Relaxed structures: Cr2HfZrN4

The amount of C in Cr2HfZrN4 was varied, by putting it in place of one N atom (site 4 of 8) in cells of 48 and 16 atoms. In each cell the atoms and the lattice relaxed.

C substituting for N (site 4 of 8) in Cr2HfZrN4 (R3m), 4.17% C, spin-polarized, relaxed in PBEsol:
48
Lattice="0.0011 5.395 -0.0036 4.6727 -2.6966 -0.0036 -1.5358 -0.8867 -19.0606" pbc="T T T"
Zr 1.576 -0.888 -19.012
Zr 0.018 1.809 -19.01
Zr 3.134 1.809 -19.014
N 0.02 0.01 -17.708
N 3.135 0.012 -17.71
N 1.577 2.71 -17.711
Cr 3.136 -1.785 -16.635
Cr 1.579 0.912 -16.635
Cr 0.022 3.609 -16.632
N 1.577 -0.888 -15.571
N 0.023 1.807 -15.572
N 3.134 1.814 -15.575
Zr 3.135 0.012 -14.268
Zr 1.582 2.708 -14.252
Zr 0.021 0.015 -14.248
N 3.138 -1.789 -12.951
N 1.577 0.915 -12.951
N 0.032 3.615 -12.945
Cr 1.62 -0.863 -11.904
Cr 3.209 1.794 -11.908
Cr 0.043 1.882 -11.904
N -0.001 -0.018 -10.763
C 3.134 0.011 -10.767
N 1.542 2.706 -10.767
Cr 3.159 -1.751 -9.73
Cr 1.62 0.914 -9.73
Cr 0.013 3.604 -9.72
N 1.556 -0.9 -8.58
N -0.002 1.793 -8.577
N 3.11 1.8 -8.58
Hf -0.009 -0.006 -7.35
Hf 1.548 2.693 -7.354
Hf 3.106 -0.005 -7.337
N 3.108 -1.804 -5.993
N 1.548 0.896 -5.993
N -0.004 3.594 -5.993
Hf 1.552 -0.902 -4.657
Hf -0.004 1.796 -4.657
Hf 3.111 1.796 -4.66
N -0.006 -0.004 -3.401
N 3.11 -0.003 -3.405
N 1.552 2.694 -3.404
Cr 3.109 -1.801 -2.298
Cr 1.552 0.896 -2.298
Cr -0.005 3.593 -2.295
N 1.552 -0.902 -1.266
N -0.004 1.795 -1.266
N 3.111 1.797 -1.27

C substituting for N (site 4 of 8) in Cr2HfZrN4 (R3m), 12.5% C, spin-polarized, relaxed in PBEsol:
16
Lattice="1.5603 2.7025 0 -1.5603 2.7025 0 0 -1.8017 19.0323" pbc="T T T"
Zr 0 0 0.064
N 0 3.603 1.364
Cr 0 1.802 2.421
N 0 0 3.499
Zr 0 3.603 4.809
N 0 1.802 6.084
Cr 0 0 7.179
C 0 3.603 8.278
Cr 0 1.802 9.224
N 0 0 10.513
Hf 0 3.603 11.697
N 0 1.802 13.053
Hf 0 0 14.391
N 0 3.603 15.644
Cr 0 1.802 16.745
N 0 0 17.778
